Relaxed structures: MoFe4

In MoFe4, every Fe atom was replaced by V, Mn or Co. Each began in the structure of MoFe4, and the atoms and the lattice relaxed within its symmetry.

MoFe4 (I4/m), spin-polarized, relaxed in optPBE-vdW (VASP):
{"group": "I4/m", "cell": {"a": 6.483, "c": 2.943}, "sites": [["Fe", "8h", 0.103, 0.6929, 0.5], ["Mo", "2a", 0, 0, 0]]}

MoMn4 (I4/m), spin-polarized, relaxed in PBEsol (our DFT code):
{"group": "I4/m", "cell": {"a": 6.184, "c": 3.043}, "sites": [["Mn", "8h", 0.0976, 0.6922, 0.5], ["Mo", "2a", 0, 0, 0]]}

MoCo4 (I4/m), spin-polarized, relaxed in PBEsol (our DFT code):
{"group": "I4/m", "cell": {"a": 5.619, "c": 3.511}, "sites": [["Co", "8h", 0.0968, 0.6934, 0.5], ["Mo", "2a", 0, 0, 0]]}

MoCo4 (I4/m), spin-polarized, relaxed in optPBE-vdW (VASP):
{"group": "I4/m", "cell": {"a": 5.704, "c": 3.564}, "sites": [["Co", "8h", 0.0969, 0.6935, 0.5], ["Mo", "2a", 0, 0, 0]]}

MoV4 (I4/m), held on the lattice of MoFe4, relaxed in r2SCAN (our DFT code):
{"group": "I4/m", "cell": {"a": 6.494, "c": 2.931}, "sites": [["Mo", "2a", 0, 0, 0], ["V", "8h", 0.0959, 0.699, 0.5]]}

MoV4 (I4/m), held on the lattice of MoFe4, relaxed in PBEsol (our DFT code):
{"group": "I4/m", "cell": {"a": 6.378, "c": 2.901}, "sites": [["Mo", "2a", 0, 0, 0], ["V", "8h", 0.0973, 0.6979, 0.5]]}
